Relaxed structures: MgPt5Ag2

Films of MgPt5Ag2 with (100) faces were cut to different thicknesses. Each has the bulk's composition, and bare surfaces. Indices refer to the conventional cell of the ordered crystal (I4/mmm). On the tetragonal axes of the simpler crystal in which Mg and Pt aren't told apart, (100) is of the type {110}. The in-plane lattice was held at the bulk's, and all atoms relaxed.

MgPt5Ag2 (I4/mmm), relaxed in PBEsol:
{"group": "I4/mmm", "cell": {"a": 3.939, "c": 15.822}, "sites": [["Ag", "4e", 0, 0, 0.2505], ["Mg", "2a", 0, 0, 0], ["Pt", "2b", 0, 0, 0.5], ["Pt", "8g", 0, 0.5, 0.1201]]}

The (100) surface of MgPt5Ag2 (I4/mmm), 3.9 Å film, relaxed in r2SCAN:
16
Lattice="15.9984 0 0 0 3.9599 0 0 0 14.971" pbc="T T F"
Mg 7.999 1.98 6.123
Pt 5.857 0 6.414
Pt 10.141 0 6.414
Ag 3.894 1.98 6.377
Ag 12.104 1.98 6.378
Pt 1.745 0 6.842
Pt 14.253 0 6.843
Pt 0 1.98 6.899
Pt 7.999 0 8.072
Pt 6.254 1.98 8.129
Pt 9.744 1.98 8.128
Ag 4.105 0 8.594
Ag 11.893 0 8.593
Pt 2.142 1.98 8.557
Pt 13.857 1.98 8.557
Mg 0.001 0 8.848

The (100) surface of MgPt5Ag2 (I4/mmm), 3.9 Å film, relaxed in PBEsol:
16
Lattice="15.822 0.0001 0 0 3.9396 0 0 0 14.971" pbc="T T F"
Mg 7.911 1.97 6.065
Pt 5.779 0 6.399
Pt 10.044 0 6.4
Ag 3.839 1.97 6.396
Ag 11.983 1.97 6.395
Pt 1.743 0 6.86
Pt 14.078 0 6.86
Pt 0 1.97 6.942
Pt 7.911 0 8.029
Pt 6.168 1.97 8.111
Pt 9.655 1.97 8.111
Ag 4.072 0 8.575
Ag 11.75 0 8.576
Pt 2.132 1.97 8.572
Pt 13.689 1.97 8.571
Mg 0 0 8.906

The (100) surface of MgPt5Ag2 (I4/mmm), 5.9 Å film, relaxed in r2SCAN:
24
Lattice="15.9984 0 0 0 3.9599 0 0 0 16.9407" pbc="T T F"
Ag 3.934 1.98 6.366
Ag 12.064 1.98 6.366
Mg 7.999 1.98 6.499
Pt 1.827 0 6.558
Pt 14.171 0 6.558
Pt 0 1.98 6.562
Pt 5.98 0 6.667
Pt 10.018 0 6.667
Mg 0 0 8.47
Ag 3.888 0 8.47
Pt 7.999 0 8.47
Ag 12.111 0 8.47
Pt 1.932 1.98 8.47
Pt 6.047 1.98 8.47
Pt 9.952 1.98 8.47
Pt 14.066 1.98 8.47
Pt 5.98 0 10.273
Pt 10.018 0 10.273
Pt 1.827 0 10.383
Pt 14.171 0 10.383
Pt 0 1.98 10.379
Mg 7.999 1.98 10.442
Ag 3.934 1.98 10.574
Ag 12.064 1.98 10.574

The (100) surface of MgPt5Ag2 (I4/mmm), 5.9 Å film, relaxed in PBEsol:
24
Lattice="15.822 0.0001 0 0 3.9396 0 0 0 16.9407" pbc="T T F"
Ag 3.902 1.97 6.395
Ag 11.92 1.97 6.395
Mg 7.911 1.97 6.45
Pt 1.822 0 6.565
Pt 14 0 6.565
Pt 0 1.97 6.575
Pt 5.902 0 6.671
Pt 9.92 0 6.671
Mg 0 0 8.47
Ag 3.85 0 8.47
Pt 7.911 0 8.47
Ag 11.972 0 8.47
Pt 1.922 1.97 8.47
Pt 5.995 1.97 8.47
Pt 9.827 1.97 8.47
Pt 13.9 1.97 8.47
Pt 5.902 0 10.269
Pt 9.92 0 10.269
Pt 1.822 0 10.375
Pt 14 0 10.376
Pt 0 1.97 10.366
Ag 3.902 1.97 10.546
Mg 7.911 1.97 10.49
Ag 11.92 1.97 10.546

The (100) surface of MgPt5Ag2 (I4/mmm), 7.9 Å film, relaxed in r2SCAN:
32
Lattice="15.9984 0 0 0 3.9599 0 0 0 18.9105" pbc="T T F"
Ag 3.883 1.98 6.376
Mg 7.999 1.98 6.364
Ag 12.115 1.98 6.376
Pt 1.814 0 6.65
Pt 5.978 0 6.571
Pt 10.02 0 6.571
Pt 14.184 0 6.65
Pt 0 1.98 6.66
Pt 7.999 0 8.341
Ag 3.946 0 8.448
Ag 12.053 0 8.448
Pt 6.054 1.98 8.391
Pt 9.944 1.98 8.391
Mg 0 0 8.621
Pt 1.909 1.98 8.575
Pt 14.089 1.98 8.575
Pt 6.09 0 10.336
Pt 9.909 0 10.336
Mg 7.999 1.98 10.29
Pt 1.945 0 10.519
Pt 14.054 0 10.519
Ag 4.053 1.98 10.463
Ag 11.945 1.98 10.463
Pt 0 1.98 10.57
Pt 7.999 0 12.25
Pt 2.021 1.98 12.34
Pt 6.185 1.98 12.261
Pt 9.813 1.98 12.261
Pt 13.978 1.98 12.34
Mg 0 0 12.547
Ag 4.116 0 12.534
Ag 11.883 0 12.534

The (100) surface of MgPt5Ag2 (I4/mmm), 7.9 Å film, relaxed in PBEsol:
32
Lattice="15.822 0.0001 0 0 3.9396 0 0 0 18.9105" pbc="T T F"
Mg 7.911 1.97 6.332
Ag 3.844 1.97 6.412
Ag 11.978 1.97 6.412
Pt 5.889 0 6.584
Pt 9.933 0 6.584
Pt 1.808 0 6.661
Pt 14.014 0 6.661
Pt 0 1.97 6.67
Pt 7.911 0 8.338
Pt 5.985 1.97 8.393
Pt 9.837 1.97 8.393
Ag 3.902 0 8.464
Ag 11.92 0 8.464
Mg 0 0 8.625
Pt 1.896 1.97 8.572
Pt 13.926 1.97 8.572
Pt 6.015 0 10.338
Pt 9.807 0 10.338
Mg 7.911 1.97 10.286
Ag 4.009 1.97 10.447
Ag 11.813 1.97 10.447
Pt 1.926 0 10.518
Pt 13.896 0 10.518
Pt 0 1.97 10.572
Pt 7.911 0 12.24
Pt 6.103 1.97 12.249
Pt 9.719 1.97 12.249
Pt 2.022 1.97 12.327
Pt 13.8 1.97 12.327
Ag 4.067 0 12.499
Ag 11.755 0 12.498
Mg 0 0 12.579

The (100) surface of MgPt5Ag2 (I4/mmm), 9.8 Å film, relaxed in r2SCAN:
40
Lattice="15.9984 0 0 0 3.9599 0 0 0 20.8802" pbc="T T F"
Ag 3.954 1.98 6.372
Mg 7.999 1.98 6.433
Ag 12.045 1.98 6.372
Pt 1.838 0 6.572
Pt 6.032 0 6.622
Pt 9.967 0 6.622
Pt 14.16 0 6.572
Pt 0 1.98 6.598
Ag 3.968 0 8.44
Pt 7.999 0 8.448
Ag 12.031 0 8.44
Mg 0 0 8.497
Pt 1.94 1.98 8.482
Pt 6.073 1.98 8.489
Pt 9.926 1.98 8.489
Pt 14.058 1.98 8.482
Pt 1.901 0 10.44
Pt 6.101 0 10.44
Pt 9.898 0 10.44
Pt 14.098 0 10.44
Pt 0 1.98 10.44
Ag 3.998 1.98 10.44
Mg 7.999 1.98 10.44
Ag 12 1.98 10.44
Mg 0 0 12.383
Ag 3.968 0 12.44
Pt 7.999 0 12.432
Ag 12.031 0 12.44
Pt 1.94 1.98 12.398
Pt 6.073 1.98 12.391
Pt 9.926 1.98 12.391
Pt 14.058 1.98 12.398
Pt 1.838 0 14.308
Pt 6.032 0 14.258
Pt 9.967 0 14.258
Pt 14.16 0 14.308
Pt 0 1.98 14.282
Mg 7.999 1.98 14.447
Ag 3.954 1.98 14.508
Ag 12.045 1.98 14.508

The (100) surface of MgPt5Ag2 (I4/mmm), 9.8 Å film, relaxed in PBEsol:
40
Lattice="15.822 0.0001 0 0 3.9396 0 0 0 20.8802" pbc="T T F"
Ag 3.918 1.97 6.41
Mg 7.911 1.97 6.401
Ag 11.904 1.97 6.41
Pt 1.834 0 6.59
Pt 5.946 0 6.638
Pt 9.876 0 6.638
Pt 13.988 0 6.59
Pt 0 1.97 6.622
Mg 0 0 8.509
Ag 3.926 0 8.461
Pt 7.911 0 8.452
Ag 11.896 0 8.461
Pt 1.931 1.97 8.489
Pt 6.005 1.97 8.489
Pt 9.817 1.97 8.489
Pt 13.891 1.97 8.489
Pt 1.894 0 10.44
Pt 6.024 0 10.44
Pt 9.798 0 10.44
Pt 13.928 0 10.44
Pt 0 1.97 10.44
Ag 3.963 1.97 10.44
Mg 7.911 1.97 10.44
Ag 11.859 1.97 10.44
Mg 0 0 12.371
Ag 3.926 0 12.419
Pt 7.911 0 12.428
Ag 11.896 0 12.419
Pt 1.931 1.97 12.392
Pt 6.005 1.97 12.391
Pt 9.817 1.97 12.391
Pt 13.891 1.97 12.392
Pt 5.946 0 14.242
Pt 9.876 0 14.242
Pt 1.834 0 14.29
Pt 13.988 0 14.29
Pt 0 1.97 14.259
Ag 3.918 1.97 14.47
Mg 7.911 1.97 14.479
Ag 11.904 1.97 14.47
